Relaxed structures: Ni3Cu3Sn2

Hydrostatic pressure was applied to Ni3Cu3Sn2. The atoms and the lattice relaxed at each pressure.

Ni3Cu3Sn2 (R-3m), unstable to distortion according to a learned potential, relaxed in PBE:
{"group": "R-3m", "cell": {"a": 4.272, "c": 20.968}, "sites": [["Cu", "3a", 0, 0, 0], ["Cu", "6c", 0, 0, 0.3727], ["Ni", "3b", 0, 0, 0.5], ["Ni", "6c", 0, 0, 0.1199], ["Sn", "6c", 0, 0, 0.242]]}

Ni3Cu3Sn2 (R-3m), at 5 GPa, relaxed in PBE:
{"group": "R-3m", "cell": {"a": 4.224, "c": 20.721}, "sites": [["Cu", "3a", 0, 0, 0], ["Cu", "6c", 0, 0, 0.3728], ["Ni", "3b", 0, 0, 0.5], ["Ni", "6c", 0, 0, 0.1203], ["Sn", "6c", 0, 0, 0.2426]]}

Ni3Cu3Sn2 (R-3m), at 10 GPa, relaxed in PBE:
{"group": "R-3m", "cell": {"a": 4.184, "c": 20.513}, "sites": [["Cu", "3a", 0, 0, 0], ["Cu", "6c", 0, 0, 0.3728], ["Ni", "3b", 0, 0, 0.5], ["Ni", "6c", 0, 0, 0.1206], ["Sn", "6c", 0, 0, 0.2431]]}

Ni3Cu3Sn2 (R-3m), at 15 GPa, relaxed in PBE:
{"group": "R-3m", "cell": {"a": 4.148, "c": 20.333}, "sites": [["Cu", "3a", 0, 0, 0], ["Cu", "6c", 0, 0, 0.3729], ["Ni", "3b", 0, 0, 0.5], ["Ni", "6c", 0, 0, 0.1209], ["Sn", "6c", 0, 0, 0.2434]]}
